Relaxed structures: CdSnAs2

The crystal structure of CdSnAs2 was changed from I-42d to R-3m or P-4m2. The composition was held, and the atoms and the lattice relaxed within each structure's symmetry.

CdSnAs2 (I-42d), relaxed in LDA (GPAW):
{"group": "I-42d", "cell": {"a": 6.027, "c": 11.881}, "sites": [["As", "8d", 0.2495, 0.75, 0.125], ["Cd", "4a", 0, 0, 0], ["Sn", "4b", 0, 0, 0.5]]}

CdSnAs2 (I-42d), relaxed in revTPSS (VASP):
{"group": "I-42d", "cell": {"a": 6.151, "c": 12.037}, "sites": [["As", "8d", 0.2459, 0.75, 0.625], ["Cd", "4a", 0, 0, 0], ["Sn", "4b", 0, 0, 0.5]]}

CdSnAs2 (R-3m), relaxed in r2SCAN (VASP):
{"group": "R-3m", "cell": {"a": 3.997, "c": 19.797}, "sites": [["As", "6c", 0, 0, 0.2515], ["Cd", "3b", 0, 0, 0.5], ["Sn", "3a", 0, 0, 0]]}

CdSnAs2 (R-3m), relaxed in revTPSS (VASP):
{"group": "R-3m", "cell": {"a": 3.983, "c": 19.608}, "sites": [["As", "6c", 0, 0, 0.2506], ["Cd", "3b", 0, 0, 0.5], ["Sn", "3a", 0, 0, 0]]}

CdSnAs2 (R-3m), relaxed in LDA (CP2K):
{"group": "R-3m", "cell": {"a": 3.954, "c": 19.346}, "sites": [["As", "6c", 0, 0, 0.2501], ["Cd", "3b", 0, 0, 0.5], ["Sn", "3a", 0, 0, 0]]}

CdSnAs2 (P-4m2), relaxed in revTPSS (VASP):
{"group": "P-4m2", "cell": {"a": 4.283, "c": 6.2}, "sites": [["As", "2g", 0, 0.5, 0.2481], ["Cd", "1a", 0, 0, 0], ["Sn", "1c", 0.5, 0.5, 0.5]]}
